Relaxed structures: GeBi2Se4

Sheets with different numbers of (0001) layers were taken from layered GeBi2Se4, stacked as in the bulk. Each sheet stands free in vacuum, and its atoms and in-plane lattice relaxed.

GeBi2Se4 (R3m), relaxed in LDA (VASP):
{"group": "R3m", "cell": {"a": 4.035, "c": 37.945}, "sites": [["Bi", "3a", 0, 0, 0.4312], ["Bi", "3a", 0, 0, 0.9958], ["Ge", "3a", 0, 0, 0.5676], ["Se", "3a", 0, 0, 0.1398], ["Se", "3a", 0, 0, 0.2855], ["Se", "3a", 0, 0, 0.7119], ["Se", "3a", 0, 0, 0.8681]]}

A sheet of GeBi2Se4 (R3m), 1 layer, relaxed in r2SCAN+rVV10 (VASP):
7
Lattice="4.0474 0 0 -2.0237 3.5051 0 0 0 23.5621" pbc="T T F"
Se 0 0 6.426
Ge 0 2.337 7.649
Se 2.024 1.168 9.911
Bi 0 0 11.537
Se 0 2.337 13.515
Bi 2.024 1.168 15.501
Se 0 0 17.103

A sheet of GeBi2Se4 (R3m), 1 layer, relaxed in LDA (VASP):
7
Lattice="4.0021 0 0 -2.001 3.4659 0 0 0 23.5621" pbc="T T F"
Se 0 0 6.63
Ge 0 2.311 7.851
Se 2.001 1.155 9.845
Bi 0 0 11.492
Se 0 2.311 13.435
Bi 2.001 1.155 15.394
Se 0 0 16.994
